Relaxed structures: ZnS

One point defect at a time was put into ZnS: S vacancy; Zn vacancy; Li interstitial. The perfect cell has 36 atoms. Its lattice was held, and the atoms relaxed.

A neutral S vacancy in ZnS (P63mc), 36-atom cell, relaxed in PBEsol (GPAW):
{"group": "R3m", "cell": {"a": 11.343, "c": 18.618}, "sites": [["S", "3a", 0, 0, 0.3464], ["S", "3a", 0, 0, 0.6809], ["S", "9b", 0.2144, 0.1072, 0.8522], ["S", "9b", 0.2186, 0.1093, 0.1751], ["S", "9b", 0.222, 0.111, 0.5133], ["S", "18c", 0.0026, 0.3355, 0.68], ["Zn", "3a", 0, 0, 0.2221], ["Zn", "3a", 0, 0, 0.556], ["Zn", "3a", 0, 0, 0.9168], ["Zn", "9b", 0.2002, 0.1001, 0.048], ["Zn", "9b", 0.22, 0.11, 0.7259], ["Zn", "9b", 0.222, 0.444, 0.055], ["Zn", "18c", 0.0018, 0.3344, 0.8875]]}

A neutral Li interstitial in ZnS (P63mc), 36-atom cell, relaxed in PBEsol (GPAW):
{"group": "R3m", "cell": {"a": 11.343, "c": 18.618}, "sites": [["Li", "3a", 0, 0, 0.7308], ["S", "9b", 0.1076, 0.2153, 0.2899], ["S", "9b", 0.1097, 0.2194, 0.6265], ["S", "9b", 0.1111, 0.2222, 0.9587], ["S", "9b", 0.2219, 0.1109, 0.124], ["S", "9b", 0.222, 0.4439, 0.1255], ["S", "9b", 0.2221, 0.4441, 0.4581], ["Zn", "9b", 0.1066, 0.5533, 0.5018], ["Zn", "9b", 0.1095, 0.2189, 0.5014], ["Zn", "9b", 0.1104, 0.2209, 0.1653], ["Zn", "9b", 0.2154, 0.4308, 0.3306], ["Zn", "9b", 0.2215, 0.4429, 0.0013], ["Zn", "9b", 0.2219, 0.4438, 0.6664]]}
